Ag3NbSeTe3 (R3m)

Ag3NbSeTe3 was derived from Cu3NbSeTe3 (R3m) by replacing Cu by Ag.

Method
The geometry is from PBEsol (VASP, 520 eV cutoff) under symmetry constraints. Values from the hybrid HSE06 (VASP), the machine-learned potential MACE-MPA-0+D3(BJ) and r2SCAN (GPAW) follow a separate relaxation.

Computing times, on virtual CPUs of a shared Intel Xeon server
Method | k-points | One run
PBEsol (VASP) | 4×4×4 | not given
r2SCAN (GPAW) | 4×4×4 | 3.5 min on 4 CPUs
MGGAC (VASP) | 4×4×4 | not given
DD-RSH-CAM (VASP) | 2×2×2 | not given
HSE06 (VASP) | 3×3×3 | not given
MACE-MPA-0+D3(BJ) | n/a | under 1 s on 1 CPU
One run is the wall time to compute the 8-atom cell from scratch, at fixed geometry with those k-points, plus any analysis of its bands, orbitals and charges, which differs between methods. One run of DD-RSH-CAM (VASP) leaves out the run for its permittivity. Semilocal runs correct the energies, forces and stresses of HSE06 (VASP) for a coarse k-mesh, and a single run's time leaves them out.

Spin-orbit coupling is left out of the properties listed below, though the crystal holds Te. The HSE06 k-mesh is coarse, which can put its gap about 0.05 eV off.

Structure
data_Ag3NbSeTe3
_symmetry_space_group_name_H-M 'R3m'
_symmetry_Int_Tables_number 160
_cell_length_a 8.672
_cell_length_b 8.672
_cell_length_c 11.147
_cell_angle_alpha 90
_cell_angle_beta 90
_cell_angle_gamma 120
loop_
_atom_site_label
_atom_site_fract_x
_atom_site_fract_y
_atom_site_fract_z
Ag1 0.1675 0.335 0.0019
Se1 0 0 0.9466
Nb1 0 0 0.1667
Te1 0.1699 0.3399 0.2462

Stability
At 0 K, PBEsol finds no imaginary vibration at the zone centre.

Properties
Band gap (eV): PBEsol gives 0.95, HSE06 gives 1.70, r2SCAN gives 1.16
Formation energy (eV/atom): PBEsol gives −0.249, HSE06 gives −0.416, MACE-MPA-0+D3(BJ) gives −0.179, r2SCAN gives −0.366
Volume per atom (Å³): PBEsol gives 30.25, HSE06 gives 33.14, MACE-MPA-0+D3(BJ) gives 30.44, r2SCAN gives 32.14
Mean static permittivity: PBEsol gives 8.1
Bulk modulus (GPa): PBEsol gives 25, MACE-MPA-0+D3(BJ) gives 26, r2SCAN gives 22
Harmonic-mean electron mass (m_e): PBEsol gives 1.019, HSE06 gives 1.078, r2SCAN gives 1.093
Harmonic-mean hole mass (m_e): PBEsol gives 0.40, HSE06 gives 0.48, r2SCAN gives 0.46

In PBEsol the gap is indirect; the valence edge is mainly Te p and Ag d; the conduction edge is mainly Nb d.